Relaxed structures: CdZnGa4O8

One point defect at a time was put into CdZnGa4O8: Zn-on-Ga antisite; Cd-on-Ga antisite. The perfect cell has 28 atoms. Its lattice was held, and the atoms relaxed.

A neutral Cd-on-Ga antisite in CdZnGa4O8 (F-43m), 28-atom cell, spin-polarized, relaxed in PBEsol (VASP):
28
Lattice="-4.2516 -4.2516 0 -4.2516 4.2516 0 0 0 -8.5032" pbc="T T T"
O -5.236 -0.984 -7.59
O -1.304 -1.304 -7.473
Ga -3.24 -1.106 -7.484
Ga -5.357 1.012 -7.484
O -3.298 0.954 -7.538
O -3.091 -3.091 -7.314
Zn -6.372 -2.12 -6.399
O -3.212 -1.262 -5.536
O -5.513 1.04 -5.536
Ga -3.203 -3.203 -5.327
Cd -1.064 -1.064 -5.297
O -5.186 -3.126 -5.156
O -7.378 -0.934 -5.156
Cd -4.221 0.031 -4.225
O -3.25 -3.25 -3.275
Ga -5.276 -3.144 -3.15
Ga -7.395 -1.024 -3.15
O -0.89 -0.89 -3.082
O -5.432 -1.18 -3.008
O -3.014 1.238 -3.029
Zn -2.109 -2.109 -2.089
O -5.464 -3.014 -1.193
O -7.266 -1.213 -1.193
Ga -5.307 -1.056 -1.07
Ga -3.179 1.072 -1.052
O -3.301 -0.949 -0.98
O -5.201 0.951 -0.98
Cd -0.036 -0.036 -0.029
